Relaxed structures: GaBP2

In strained GaBP2, one P atom in 18 (next to 3 B and 1 Ga) was replaced by S or Se. All runs used one cell of 36 atoms, in which the atoms and the lattice normal to the strained plane relaxed.

GaBP2 (P3m1), under +0.5% of biaxial strain in the (0001) plane, relaxed in PBEsol (ABINIT):
{"group": "P3m1", "cell": {"a": 3.509, "c": 5.905}, "sites": [["B", "1b", "1/3", "2/3", 0.0039], ["Ga", "1a", 0, 0, 0.5059], ["P", "1a", 0, 0, 0.9015], ["P", "1b", "1/3", "2/3", 0.3386]]}

S substituting for P (next to 3 B and 1 Ga) in GaBP2 (P3m1), under +0.5% of biaxial strain in the (0001) plane, 1 in 18, spin-polarized, relaxed in PBEsol (ABINIT):
36
Lattice="5.2756 3.0459 5.9069 0.0122 -6.0707 5.8854 5.2513 -3.0459 -5.8854" pbc="T T T"
S 5.483 -2.914 -5.271
Ga 5.343 -2.994 -2.955
P 3.549 -4.03 -2.039
P 8.692 -1.061 -1.962
B 3.52 -4.047 -0.053
B 8.318 -1.277 -0.12
B 5.346 -7.006 -0.018
B 7.015 -4.08 -0.024
B 1.87 -0.986 -0.018
B 5.239 -1.004 -0.024
P 3.531 -6.087 0.569
P 7.042 -6.049 0.57
P 8.701 -3.079 0.582
P 1.758 -3.017 0.569
P 5.256 -3.044 0.567
P 3.547 0.004 0.57
P 6.949 -0.044 0.582
Ga 3.501 -6.065 2.897
Ga 7.028 -6.038 2.891
Ga 1.763 -3.054 2.897
Ga 5.272 -3.035 2.903
Ga 8.774 -3.024 2.918
Ga 3.55 -0.013 2.891
Ga 7.033 -0.008 2.918
P 5.273 -7.042 3.889
P 3.523 -4.045 3.896
P 7.028 -4.03 3.913
P 1.802 -1.031 3.889
P 5.288 -1.017 3.913
P 7.027 2.021 3.924
B 7.032 -4.064 5.881
B 3.537 -4.037 5.869
B 5.261 -0.997 5.881
P 5.283 -3.029 6.501
Ga 5.252 -3.047 8.867
P 5.277 -0.997 9.81

Se substituting for P (next to 3 B and 1 Ga) in GaBP2 (P3m1), under +0.5% of biaxial strain in the (0001) plane, 1 in 18, spin-polarized, relaxed in PBEsol (ABINIT):
{"group": "R3m", "cell": {"a": 10.527, "c": 17.739}, "sites": [["B", "9b", 0.2092, 0.4184, 0.6703], ["B", "9b", 0.2215, 0.4431, 0.3345], ["B", "9b", 0.222, 0.4439, 0.0011], ["Ga", "3a", 0, 0, 0.1652], ["Ga", "3a", 0, 0, 0.502], ["Ga", "3a", 0, 0, 0.8297], ["Ga", "18c", 0, 0.3318, 0.5028], ["P", "3a", 0, 0, 0.299], ["P", "3a", 0, 0, 0.634], ["P", "9b", 0.2199, 0.4398, 0.7797], ["P", "9b", 0.2208, 0.4417, 0.4459], ["P", "9b", 0.2219, 0.1109, 0.4456], ["P", "18c", 0.004, 0.3357, 0.3009], ["Se", "3a", 0, 0, 0.9669]]}
